Relaxed structures: Ge5SSe2Te2

In Ge5SSe2Te2, every Ge atom was replaced by Cd, Sn or Pb. Each began in the structure of Ge5SSe2Te2, and the atoms and the lattice relaxed within its symmetry.

Ge5SSe2Te2 (Cm), relaxed in PBEsol (VASP):
{"group": "Cm", "cell": {"a": 7.139, "b": 3.999, "c": 16.334, "beta": 97.32}, "sites": [["Ge", "2a", 0.0054, 0, 0.0148], ["Ge", "2a", 0.0996, 0.5, 0.7965], ["Ge", "2a", 0.201, 0, 0.5777], ["Ge", "2a", 0.3085, 0.5, 0.4016], ["Ge", "2a", 0.4071, 0, 0.2077], ["S", "2a", 0.4557, 0, 0.4862], ["Se", "2a", 0.0659, 0, 0.3008], ["Se", "2a", 0.1679, 0.5, 0.107], ["Te", "2a", 0.2735, 0, 0.9024], ["Te", "2a", 0.3685, 0.5, 0.6844]]}

Cd5SSe2Te2 (R3m), unstable to distortion according to a learned potential, relaxed in PBEsol (VASP):
{"group": "R3m", "cell": {"a": 4.039, "c": 50.318}, "sites": [["Cd", "3a", 0, 0, 0.1772], ["Cd", "3a", 0, 0, 0.3884], ["Cd", "3a", 0, 0, 0.5843], ["Cd", "3a", 0, 0, 0.7851], ["Cd", "3a", 0, 0, 0.9914], ["S", "3a", 0, 0, 0.482], ["Se", "3a", 0, 0, 0.0868], ["Se", "3a", 0, 0, 0.6892], ["Te", "3a", 0, 0, 0.2872], ["Te", "3a", 0, 0, 0.8814]]}

Sn5SSe2Te2 (Cm), held on the lattice of Ge5SSe2Te2, relaxed in PBEsol (VASP):
{"group": "Cm", "cell": {"a": 7.136, "b": 4.0, "c": 16.338, "beta": 97.35}, "sites": [["S", "2a", 0.4817, 0, 0.4865], ["Se", "2a", 0.0877, 0, 0.3043], ["Se", "2a", 0.1897, 0.5, 0.1117], ["Sn", "2a", 0.0836, 0.5, 0.7935], ["Sn", "2a", 0.1764, 0, 0.5714], ["Sn", "2a", 0.2865, 0.5, 0.4004], ["Sn", "2a", 0.389, 0, 0.2083], ["Sn", "2a", 0.4911, 0.5, 0.0159], ["Te", "2a", 0.2873, 0, 0.9049], ["Te", "2a", 0.38, 0.5, 0.682]]}
